Computed properties of CoIrNi4Zn2C2 (I4/mmm)

This crystal was modelled from CoNi2ZnC (P4/mmm) by replacing 50% of the Co by Ru in an ordered pattern, then replacing Ru by Ir.

How was it computed?
r2SCAN: meta-GGA DFT (our DFT code), gave the structure
HSE06: hybrid DFT (our DFT code), relaxed for itself
PBEsol: plane-wave DFT (our DFT code), relaxed for itself

Computing times, on virtual CPUs of a shared AMD EPYC server
Method | k-points | One run
r2SCAN (our DFT code) | 8×8×8 | 70 s on 1 CPU
PBEsol (our DFT code) | 8×8×8 | 49 s on 1 CPU
SCAN (VASP) | 8×8×8 | not given
rMS-RPBEl (VASP) | 8×8×8 | not given
HSE06 (our DFT code) | 8×8×8 | 48 s on 8 CPUs
One run is the wall time to compute the 10-atom cell from scratch, at fixed geometry with those k-points, plus any analysis of its bands, orbitals and charges, which differs between methods.

The properties listed below are for a state with no moment on Co or Ni. The formation energy's elemental references include diamond-cubic C. HSE06 tends to make a metal's bands too wide and its moments too large, so a GGA is often nearer to measurement. The density of states is a broadened average over interpolated bands, and can be 20% or more from the value at the Fermi level itself.

Where are the atoms?
The crystal is tetragonal (I4/mmm). Its primitive cell in JSON:
{"lattice_angstrom": [[3.7755, 0.0, 3.8034], [0.0, 3.7755, 3.8034], [-3.7755, 0.0, 3.8034]], "species": ["C", "C", "Ir", "Co", "Ni", "Ni", "Ni", "Ni", "Zn", "Zn"], "fractional": [[0.262, 0.0, 0.262], [0.738, 0.0, 0.738], [0.0, 0.0, 0.0], [0.5, 0.0, 0.5], [0.0, 0.5, 0.0], [0.5, 0.5, 0.5], [0.5, 0.0, 0.0], [0.0, 0.0, 0.5], [0.0, 0.5, 0.5], [0.5, 0.5, 0.0]]}

What is known of its stability?
At 0 K, PBEsol finds a vibration that is very soft or unstable.

What does the calculation predict?
Method | Formation energy (eV/atom) | Volume per atom (Å³) | Bulk modulus (GPa) | Density of states at E_F (states/eV per atom)
r2SCAN | −0.024 | 10.84 | 229 | 0.59
HSE06 | −0.011 | 10.81 | 229 | 0.30
PBEsol | −0.064 | 10.73 | 236 | 0.64

It has no band gap in r2SCAN, and the states at the Fermi level are mainly Ni d and Co d. It has none in HSE06 either.